Relaxed structures: TiCu2Al

The Al and Ti atoms of TiCu2Al were arranged in different patterns on the sites that they share. All patterns used one cell of 16 atoms with 8 of these sites, and the atoms and the lattice relaxed.

TiCu2Al (P4/mmm), P4/mmm order with 67% unlike pairs, relaxed in r2SCAN (VASP):
{"group": "P4/mmm", "cell": {"a": 4.019, "c": 3.389}, "sites": [["Al", "1a", 0, 0, 0], ["Cu", "2e", 0, 0.5, 0.5], ["Ti", "1c", 0.5, 0.5, 0]]}

TiCu2Al (P4/mmm), P4/mmm order with 67% unlike pairs, relaxed in PBEsol (VASP):
{"group": "P4/mmm", "cell": {"a": 3.987, "c": 3.404}, "sites": [["Al", "1a", 0, 0, 0], ["Cu", "2e", 0, 0.5, 0.5], ["Ti", "1c", 0.5, 0.5, 0]]}

TiCu2Al (Pm-3m), spin-polarized, relaxed in PBEsol (VASP):
{"group": "Pm-3m", "cell": {"a": 5.985}, "sites": [["Al", "1b", 0.5, 0.5, 0.5], ["Al", "3c", 0, 0.5, 0.5], ["Cu", "8g", 0.2584, 0.2584, 0.2584], ["Ti", "1a", 0, 0, 0], ["Ti", "3d", 0, 0, 0.5]]}

TiCu2Al (P4/mmm), P4/mmm order with 33% unlike pairs, spin-polarized, relaxed in r2SCAN (VASP):
{"group": "P4/mmm", "cell": {"a": 2.889, "c": 6.5}, "sites": [["Al", "1b", 0, 0, 0.5], ["Cu", "2h", 0.5, 0.5, 0.2717], ["Ti", "1a", 0, 0, 0]]}

TiCu2Al (P4/mmm), P4/mmm order with 33% unlike pairs, spin-polarized, relaxed in PBEsol (VASP):
{"group": "P4/mmm", "cell": {"a": 2.864, "c": 6.53}, "sites": [["Al", "1b", 0, 0, 0.5], ["Cu", "2h", 0.5, 0.5, 0.2675], ["Ti", "1a", 0, 0, 0]]}
